Crystal record: Ru2NiAl (P4/mmm)

This crystal was built from Pt2CuAl (P4/mmm) by replacing Pt by Ru, then replacing Cu by Ni.

How was it computed?
r2SCAN: meta-GGA DFT (VASP), gave the structure
HSE06: hybrid DFT (VASP), at the r2SCAN geometry
PBEsol: plane-wave DFT (VASP), relaxed for itself

Computing times, on virtual CPUs of a shared Intel Xeon server
Method | k-points | One run
r2SCAN (VASP) | 9×9×12 | not given
r2SCAN (GPAW) | 9×9×12 | 1.8 min on 6 CPUs
PBEsol (VASP) | 9×9×12 | not given
rSCAN (GPAW) | 9×9×12 | 8.6 min on 2 CPUs
HSE06 (VASP) | 8×8×10 | not given
RPA@r2SCAN (VASP) | n/a | not given
One run is the wall time to compute the 4-atom cell from scratch, at fixed geometry with those k-points, plus any analysis of its bands, orbitals and charges, which differs between methods. HSE06 (VASP) takes its exact exchange from every second k-point along each axis. The RPA's time for a cell covers about twenty starts of its program, on the primitive cell and several k-meshes, which count as one run.

The properties listed below are for a state with no moment on Ni. HSE06 tends to make a metal's bands too wide and its moments too large, so a GGA is often nearer to measurement. The density of states is a broadened average over interpolated bands, and can be 20% or more from the value at the Fermi level itself.

Where are the atoms?
data_Ru2NiAl
_symmetry_space_group_name_H-M 'P4/mmm'
_symmetry_Int_Tables_number 123
_cell_length_a 4.142
_cell_length_b 4.142
_cell_length_c 2.949
_cell_angle_alpha 90
_cell_angle_beta 90
_cell_angle_gamma 90
loop_
_atom_site_label
_atom_site_fract_x
_atom_site_fract_y
_atom_site_fract_z
Al1 0.5 0.5 0
Ni1 0 0 0
Ru1 0 0.5 0.5

What does the calculation predict?
Property | Method and value
Formation energy (eV/atom) | r2SCAN gives −0.252, PBEsol gives −0.200
Volume per atom (Å³) | r2SCAN gives 12.65, PBEsol gives 12.52
Bulk modulus (GPa) | r2SCAN gives 248, PBEsol gives 249
Density of states at E_F (states/eV per atom) | r2SCAN gives 0.79, HSE06 gives 0.46, PBEsol gives 0.91
Shear modulus (GPa) | r2SCAN gives 127, PBEsol gives 121

It has no band gap in r2SCAN, and the states at the Fermi level are mainly Ru d and Ni d. It has none in HSE06 either.

What is known of its stability?
At 0 K, PBEsol finds no imaginary vibration at the zone centre, though the machine-learned potential PET-OMat-S finds it unstable, with imaginary vibration in a supercell of 64 atoms (down to 37i cm⁻¹). The RPA's numerical error is about 5 meV per atom in a crystal with a clear gap and 15 in one without, or at times three times that, so it doesn't resolve smaller differences. Its formation energies count from magnetic elements whose own energies can be 0.1 to 0.2 eV per atom off. In RPA@r2SCAN (VASP), at the r2SCAN geometry, this crystal's formation energy from the elements is −0.224 eV/atom.